Orthorhombic ScMn2OsB4 from first principles

The starting structure is that of ScOs3B4 (Cmcm), with the Os on one of its sites replaced by Mn.

Method
VASP relaxed the atoms and the lattice in PBE, with PBE PAW potentials (B, Sc_sv, Mn_pv, Os), a 520 eV cutoff, Gaussian smearing of 0.1 eV and 9×9×3 k-points along the computed cell's own vectors. The spins are collinear and spin–orbit coupling is left out, so no moment has an orbital part. An atom's moment is the part within a sphere round it, so the atoms' moments needn't add up to the cell's.

Computing times, on virtual CPUs of a shared server
Method | k-points | Work | Runs | Total CPU time
PBE (VASP) | 9×9×3 | 1 cell of 16 atoms, relaxed | 5 | 2.4 h
A total includes any relaxation, mostly from another method's geometry, and further runs for band edges, spin states, other properties or references, whose cells and meshes can differ.

The PBE formation energy is against the pure elements, each relaxed by the same method, and has no fitted corrections. In a test on known compounds, such values lay typically 0.05 eV per atom from measured enthalpies, and over 0.18 in one case of ten. It doesn't show whether the crystal is stable against other compounds.

Structure
The crystal is orthorhombic, Cmcm (No. 63), with a = 2.950 Å, b = 11.296 Å, c = 9.408 Å. These and the sites are of the conventional cell, and the computed one has 16 atoms.

Element | Site | Position | Spin moment in PBE (μB)
B | 4c | 0, 0.6508, 1/4 | 0.00
B | 4c | 0, 0.3587, 1/4 | 0.00
B | 8f | 0, 0.1564, 0.6153 | 0.00
Sc | 4b | 0, 1/2, 0 | 0.00
Mn | 8f | 0, 0.2183, 0.1053 | 0.00
Os | 4c | 0, 0.0070, 1/4 | 0.00

Results
Property | Method and value
Net spin moment of the 16-atom cell | PBE gives 0.00 μB
Formation energy | PBE gives −0.424 eV/atom
Volume | PBE gives 9.80 Å³ per atom

In PBE the state given has no atom with a moment of 0.1 μB or more, and no gap or one of under 0.1 eV. Its spins started with sizes of 4 μB on Mn. The crystal was first relaxed from a start with parallel spins, and two other patterns of signs were then tried at that geometry. Both ended with much the same moments as the first. An order that wasn't tried may lie lower. The relaxation kept the symmetry of the atoms and their starting spins. Any distortions of under 0.02 Å were then averaged out.